Relaxed structures: SnSiGe2

One point defect at a time was put into SnSiGe2: Si vacancy (site 1 of 2); Sn-on-Ge antisite (site 1 of 2); Sn vacancy (site 2 of 2). The perfect cell has 24 atoms. Its lattice was held, and the atoms relaxed.

SnSiGe2 (C222), relaxed in r2SCAN (our DFT code):
{"group": "C222", "cell": {"a": 5.845, "b": 17.376, "c": 5.828}, "sites": [["Ge", "4k", 0.25, 0.25, 0.7893], ["Ge", "8l", 0.2228, 0.4165, 0.2575], ["Si", "2c", 0, 0.5, 0.5], ["Si", "4g", 0, 0.3359, 0], ["Sn", "2a", 0, 0, 0], ["Sn", "4h", 0, 0.17, 0.5]]}

SnSiGe2 (C222), relaxed in LDA (CP2K):
{"group": "C222", "cell": {"a": 5.752, "b": 17.141, "c": 5.74}, "sites": [["Ge", "4k", 0.25, 0.25, 0.7875], ["Ge", "8l", 0.2245, 0.4165, 0.2573], ["Si", "2c", 0, 0.5, 0.5], ["Si", "4g", 0, 0.3359, 0], ["Sn", "2a", 0, 0, 0], ["Sn", "4h", 0, 0.1699, 0.5]]}

A neutral Si vacancy (site 1 of 2) in SnSiGe2 (C222), 24-atom cell, relaxed in r2SCAN (our DFT code):
23
Lattice="5.8445 0 5.8283 -5.8445 0 5.8283 2.9223 -8.6879 0" pbc="T T T"
Ge 1.296 -7.238 1.415
Ge 1.545 -1.452 1.409
Si 0.052 -5.775 2.936
Sn -0.012 -0.005 2.951
Ge 1.639 -4.196 3.94
Ge 4.555 -7.251 4.436
Ge -1.266 -7.211 4.427
Ge -1.603 -1.498 4.442
Ge 4.259 -1.456 4.369
Sn 2.878 -5.705 5.765
Sn 5.834 -3.002 5.807
Si -2.928 -0.038 5.845
Si 2.946 -0.045 5.823
Sn -2.89 -5.722 5.882
Sn 0.001 -3.059 5.852
Ge 1.282 -7.225 7.228
Ge 1.612 -1.477 7.231
Ge 4.355 -4.376 7.505
Ge -1.621 -4.247 7.696
Sn 2.938 -8.663 8.728
Si -0.045 -5.829 8.733
Si 2.918 -2.86 8.749
Ge 1.476 -4.393 9.968

A neutral Si vacancy (site 1 of 2) in SnSiGe2 (C222), 24-atom cell, relaxed in PBEsol (our DFT code) (doubtful: it relaxed to a cell whose proportions differ from the given one's by over 8%):
23
Lattice="5.8318 0 5.8177 -5.8318 0 5.8177 2.9159 -8.6736 0" pbc="T T T"
Ge 1.3 -7.274 1.37
Ge 1.798 -1.636 1.653
Si 0.063 -5.799 2.906
Sn 0.034 -0.042 2.89
Ge 1.685 -4.141 3.866
Ge 4.013 -1.652 4.124
Ge -1.267 -7.221 4.437
Ge 4.527 -7.228 4.42
Ge -1.588 -1.459 4.441
Si 2.939 -0.089 5.741
Sn 2.877 -5.657 5.761
Sn -0.001 -3.09 5.828
Sn 5.832 -2.797 5.811
Sn -2.881 -5.677 5.879
Si -2.94 -0.065 5.9
Ge 1.272 -7.177 7.224
Ge 1.594 -1.465 7.214
Ge 4.395 -4.321 7.469
Ge -1.678 -4.157 7.746
Si -0.058 -5.771 8.735
Si 2.92 -2.845 8.743
Sn -0.037 -0.005 8.75
Ge 1.444 -4.327 9.991

A neutral Si vacancy (site 1 of 2) in SnSiGe2 (C222), 24-atom cell, relaxed in LDA (CP2K):
23
Lattice="5.7522 0 5.7405 -5.7522 0 5.7405 2.8761 -8.5704 0" pbc="T T T"
Ge 1.295 -7.182 1.366
Ge 1.729 -1.598 1.591
Si 0.06 -5.724 2.875
Sn 0.034 -0.039 2.862
Ge 1.644 -4.1 3.861
Ge 4.001 -1.612 4.114
Ge -1.265 -7.132 4.376
Ge 4.461 -7.143 4.357
Ge -1.561 -1.438 4.373
Sn 2.847 -5.607 5.686
Sn 5.754 -2.804 5.733
Si 2.9 -0.076 5.676
Sn -2.854 -5.622 5.797
Sn -0.003 -3.016 5.752
Si -2.897 -0.06 5.811
Ge 1.265 -7.096 7.123
Ge 1.567 -1.438 7.123
Ge 4.327 -4.281 7.361
Ge -1.635 -4.121 7.596
Si -0.054 -5.705 8.613
Si 2.879 -2.814 8.623
Sn -0.037 -0.003 8.63
Ge 1.428 -4.286 9.86

A neutral Sn-on-Ge antisite (site 1 of 2) in SnSiGe2 (C222), 24-atom cell, relaxed in r2SCAN (our DFT code):
24
Lattice="5.8445 0 5.8283 -5.8445 0 5.8283 2.9223 -8.6879 0" pbc="T T T"
Ge 1.28 -7.212 1.415
Ge 1.581 -1.417 1.407
Sn 2.9 -8.648 2.901
Si -0.006 -5.821 2.912
Si 2.844 -2.754 2.975
Ge 1.455 -4.334 4.138
Ge -1.296 -7.256 4.389
Ge 4.546 -7.269 4.446
Ge -1.626 -1.431 4.389
Ge 4.221 -1.419 4.446
Sn -2.964 -5.793 5.764
Sn 2.925 -5.728 5.821
Sn 5.842 -2.96 5.821
Sn 0.042 -2.894 5.764
Si -2.922 0 5.825
Si 2.922 0 5.876
Ge 1.341 -7.271 7.235
Ge 1.642 -1.476 7.243
Sn -1.461 -4.344 7.535
Ge 4.383 -4.344 7.51
Si 2.928 -2.867 8.74
Sn 0.022 -0.04 8.73
Si 0.078 -5.934 8.803
Ge 1.467 -4.354 9.966

A neutral Sn-on-Ge antisite (site 1 of 2) in SnSiGe2 (C222), 24-atom cell, relaxed in PBEsol (our DFT code) (doubtful: it relaxed to a cell whose proportions differ from the given one's by over 8%):
24
Lattice="5.8318 0 5.8177 -5.8318 0 5.8177 2.9159 -8.6736 0" pbc="T T T"
Ge 1.279 -7.196 1.408
Ge 1.574 -1.415 1.399
Sn 2.893 -8.632 2.896
Si -0.006 -5.817 2.906
Si 2.834 -2.74 2.971
Ge 1.451 -4.328 4.121
Ge 4.535 -7.258 4.441
Ge -1.293 -7.245 4.383
Ge -1.623 -1.429 4.383
Ge 4.212 -1.416 4.441
Sn -2.953 -5.773 5.754
Sn 2.919 -5.709 5.808
Sn 5.828 -2.965 5.808
Sn 0.037 -2.901 5.754
Si -2.916 0 5.815
Si 2.916 0 5.868
Ge 1.342 -7.259 7.217
Ge 1.636 -1.478 7.226
Sn -1.458 -4.337 7.539
Ge 4.374 -4.337 7.504
Si 2.922 -2.856 8.724
Sn 0.023 -0.042 8.713
Si 0.081 -5.933 8.788
Ge 1.465 -4.346 9.939

A neutral Sn-on-Ge antisite (site 1 of 2) in SnSiGe2 (C222), 24-atom cell, relaxed in LDA (CP2K):
24
Lattice="5.7522 0 5.7405 -5.7522 0 5.7405 2.8761 -8.5704 0" pbc="T T T"
Ge 1.27 -7.115 1.393
Ge 1.548 -1.4 1.389
Sn 2.855 -8.531 2.858
Si -0.006 -5.745 2.869
Si 2.804 -2.725 2.927
Ge 1.432 -4.278 4.087
Ge -1.287 -7.161 4.324
Ge -1.59 -1.41 4.324
Ge 4.464 -7.167 4.377
Ge 4.164 -1.404 4.377
Sn -2.915 -5.713 5.679
Sn 2.878 -5.652 5.735
Sn 0.039 -2.857 5.679
Sn 5.75 -2.919 5.735
Si -2.876 0 5.74
Si 2.876 0 5.784
Ge 1.328 -7.171 7.129
Ge 1.606 -1.455 7.134
Sn -1.438 -4.285 7.401
Ge 4.314 -4.285 7.388
Si 2.882 -2.825 8.609
Sn 0.021 -0.039 8.598
Si 0.072 -5.845 8.667
Ge 1.445 -4.293 9.828

A neutral Sn vacancy (site 2 of 2) in SnSiGe2 (C222), 24-atom cell, relaxed in r2SCAN (our DFT code):
23
Lattice="5.8445 0 5.8283 -5.8445 0 5.8283 2.9223 -8.6879 0" pbc="T T T"
Ge 1.2 -7.325 1.403
Ge 1.722 -1.363 1.403
Si -0.03 -5.838 2.868
Si 2.952 -2.85 2.868
Ge 1.461 -4.344 4.085
Ge -1.333 -7.196 4.396
Ge 4.255 -1.492 4.396
Ge 4.65 -7.274 4.459
Ge -1.728 -1.414 4.459
Si 0.017 -8.554 5.826
Sn 2.966 -5.725 5.765
Sn -0.044 -2.963 5.765
Si 2.905 -0.134 5.826
Sn -2.967 -5.804 5.895
Sn 5.889 -2.884 5.895
Ge 1.361 -7.176 7.243
Ge 1.561 -1.512 7.243
Ge -1.442 -4.394 7.506
Ge 4.364 -4.294 7.506
Sn 0 0 8.733
Si 0.035 -5.86 8.777
Si 2.887 -2.828 8.777
Ge 1.461 -4.344 10.043

A neutral Sn vacancy (site 2 of 2) in SnSiGe2 (C222), 24-atom cell, relaxed in PBEsol (our DFT code) (doubtful: it relaxed to a cell whose proportions differ from the given one's by over 8%):
23
Lattice="5.8318 0 5.8177 -5.8318 0 5.8177 2.9159 -8.6736 0" pbc="T T T"
Ge 1.318 -7.546 1.685
Ge 1.598 -1.127 1.685
Si -0.004 -5.873 2.91
Si 2.92 -2.801 2.91
Ge 4.508 -7.502 4.116
Ge 1.458 -4.337 4.102
Ge -1.592 -1.172 4.116
Ge -1.335 -7.182 4.456
Ge 4.251 -1.491 4.456
Sn 3.016 -5.822 5.635
Sn -0.1 -2.852 5.635
Si 0.017 -8.639 5.821
Si 2.899 -0.035 5.821
Sn -3.01 -5.876 6.005
Sn 5.926 -2.797 6.005
Ge 1.353 -7.149 7.191
Ge 1.563 -1.525 7.191
Ge 4.377 -4.388 7.436
Ge -1.461 -4.286 7.436
Si 0.008 -5.792 8.726
Si 2.908 -2.881 8.726
Sn 0 0 8.73
Ge 1.458 -4.337 10.106

A neutral Sn vacancy (site 2 of 2) in SnSiGe2 (C222), 24-atom cell, relaxed in LDA (CP2K):
23
Lattice="5.7522 0 5.7405 -5.7522 0 5.7405 2.8761 -8.5704 0" pbc="T T T"
Ge 1.312 -7.419 1.623
Ge 1.564 -1.151 1.623
Si 0.002 -5.798 2.868
Si 2.874 -2.772 2.868
Ge 4.435 -7.384 4.102
Ge 1.438 -4.285 4.066
Ge -1.559 -1.186 4.102
Ge -1.32 -7.102 4.383
Ge 4.196 -1.468 4.383
Sn 2.957 -5.745 5.585
Sn -0.081 -2.825 5.585
Si 0.012 -8.533 5.744
Si 2.864 -0.037 5.744
Sn -2.949 -5.793 5.899
Sn 5.825 -2.777 5.899
Ge 1.336 -7.072 7.104
Ge 1.541 -1.498 7.104
Ge 4.319 -4.329 7.332
Ge -1.442 -4.241 7.332
Si 0.003 -5.729 8.615
Si 2.873 -2.841 8.615
Sn 0 0 8.612
Ge 1.438 -4.285 9.971
